MnFe4Pt3Ni4 (Pmmm)

The starting structure is that of Fe3Pt (Pm-3m), with 1/9 of the Fe replaced by Mn and 4/9 of the Fe replaced by Ni in one ordered arrangement.

Structure relaxed by r2SCAN in our DFT code. Relaxed separately: the hybrid HSE06 (our DFT code) and PBEsol (our DFT code).

Computing times, on virtual CPUs of a shared AMD EPYC server
Method | k-points | One run
r2SCAN (our DFT code) | 9×9×3 | 1.8 min on 2 CPUs
PBEsol (our DFT code) | 9×9×3 | 2.4 min on 1 CPU
rMS-RPBEl (VASP) | 9×9×3 | not given
r2SCAN (our DFT code, second run) | 9×9×3 | 61 s on 2 CPUs
HSE06 (our DFT code) | 9×9×3 | 88 s on 16 CPUs
PBEsol+DMFT (w2dynamics) | 10×10×4 | not given
One run is the wall time to compute the 12-atom cell from scratch, at fixed geometry with those k-points, plus any analysis of its bands, orbitals and charges, which differs between methods. DMFT's k-points and times are for primitive cells, which can have fewer atoms, and one run covers its bands and all the iterations of its loop.

r2SCAN tends to overstate a metal's moments. The formation energy's elemental references include antiferromagnetic fcc Mn. HSE06 tends to make a metal's bands too wide and its moments too large, so a GGA is often nearer to measurement. The density of states is a broadened average over interpolated bands, and can be 20% or more from the value at the Fermi level itself. Bulk MnFe4Pt3Ni4 was computed with parallel spins. At its relaxed geometry under PBEsol, the lower of two antiparallel starts ends within 15 meV per magnetic atom, so the true order is left open. That test may not hold for r2SCAN, which finds much larger moments.

The crystal is orthorhombic (Pmmm). Its primitive cell in fractional coordinates:
a, b, c = 3.641, 3.728, 11.248 Å; α, β, γ = 90°, 90°, 90°
Mn 0.5 0.5 0
Fe 0.5 0 0.1757
Fe 0 0.5 0.5
Fe 0.5 0 0.5
Fe 0.5 0 0.8243
Ni 0 0.5 0.171
Ni 0.5 0.5 0.3322
Ni 0 0.5 0.829
Ni 0.5 0.5 0.6678
Pt 0 0 0
Pt 0 0 0.3345
Pt 0 0 0.6655

Property | r2SCAN | HSE06 | PBEsol
Formation energy (eV/atom) | −0.263 | −0.442 | −0.128
Spin moment per atom (μB) | 1.73 | 1.85 | 1.50
Volume per atom (Å³) | 12.72 | 13.30 | 12.18
Bulk modulus (GPa) | 195 | n/a | 204
Density of states within 0.4 eV of E_F (states/eV per atom) | 0.60 | 0.29 | 0.95
Shear modulus (GPa) | 88 | n/a | 98

It has no band gap in r2SCAN, and the states at the Fermi level are mainly Fe d and Ni d. It has none in HSE06 either. Dynamical mean-field theory (PBEsol+DMFT in w2dynamics; U = 6.6 eV and J = 0.82 eV on Fe d; U = 6 eV and J = 0.76 eV on Mn d; U = 8.5 eV and J = 0.93 eV on Ni d) describes the paramagnet at 600 K. Such results depend on U and J. The paramagnet is a bad metal, in which d electrons of Mn and Fe scatter too strongly to form quasiparticles, so it has no mass enhancement. It has unscreened d moments of up to 3.7 μB.

At 0 K, PBEsol finds no imaginary vibration at the zone centre.